Monoclinic MgBeCd4Zn2Te8 from first principles

This crystal was modelled from MgHg2ZnTe4 (P3m1; itself made from ZnTe by substitution) by replacing Hg by Cd, then replacing 50% of the Mg by Be in an ordered pattern.

How was it computed?
Our DFT code relaxed the cell in HSE06, with our DFT code's soft PAW datasets, plane waves to 420 eV, Gaussian smearing of 0.02 eV. A copy was also relaxed with r2SCAN (our DFT code).

Computing times, on virtual CPUs of a shared AMD EPYC server
Method | k-points | One run
HSE06 (our DFT code) | 6×6×6 | 2.5 min on 16 CPUs
r2SCAN (our DFT code) | 6×6×6 | 3.1 min on 4 CPUs
r2SCAN+SOC (our DFT code) | 6×6×6 | 5.1 min on 12 CPUs
One run is the wall time to compute the 16-atom cell from scratch, at fixed geometry with those k-points, plus any analysis of its bands, orbitals and charges, which differs between methods.

Spin-orbit coupling is left out of the properties listed below, though the crystal holds Te.

Where are the atoms?
The crystal is monoclinic, Cm (No. 8), with a = 30.418 Å, b = 4.451 Å, c = 7.761 Å, β = 104.7°. Its sites are Be 2a (0.0002, 0, 0.337); Mg 2a (0.4987, 0, 0.832); Zn 2a (0.2514, 0, 0.584), 2a (0.7480, 0, 0.081); Te 2a (0.0841, 0, 0.418), 2a (0.5926, 0, 0.929), 2a (0.7214, 0, 0.390), 2a (0.2215, 0, 0.884), 2a (0.3420, 0, 0.679), 2a (0.8385, 0, 0.168), 2a (0.9717, 0, 0.610), 2a (0.4748, 0, 0.167); Cd 2a (0.6249, 0, 0.299), 2a (0.1257, 0, 0.786), 2a (0.8758, 0, 0.535), 2a (0.3787, 0, 0.051).

What does the calculation predict?
Property | Method and value
Band gap (eV) | HSE06 gives 1.86, r2SCAN gives 1.49
Formation energy (eV/atom) | HSE06 gives −0.607, r2SCAN gives −0.575
Volume per atom (Å³) | HSE06 gives 31.76, r2SCAN gives 31.66
Harmonic-mean electron mass (m_e) | HSE06 gives 0.132, r2SCAN gives 0.132

In HSE06 the gap is direct in this ordered cell. optPBE-vdW typically makes a semiconductor's gap 1.0 eV too narrow. OptPBE-vdW in the program VASP disagrees on the band gap, giving 0.94 eV. PBEsol in our DFT code disagrees on the formation energy, giving −0.402 eV/atom. The hybrid DD-RSH-CAM in our DFT code has no result, as it needs a permittivity, and no sound one was reached.

What is known of its stability?
At 0 K, the machine-learned potential MACE-MPA-0 finds no imaginary vibration in a supercell of 64 atoms. Its HSE06 energy of mixing from MgCd2ZnTe4 and BeCd2ZnTe4 in the P3m1 structure is −4 meV/atom.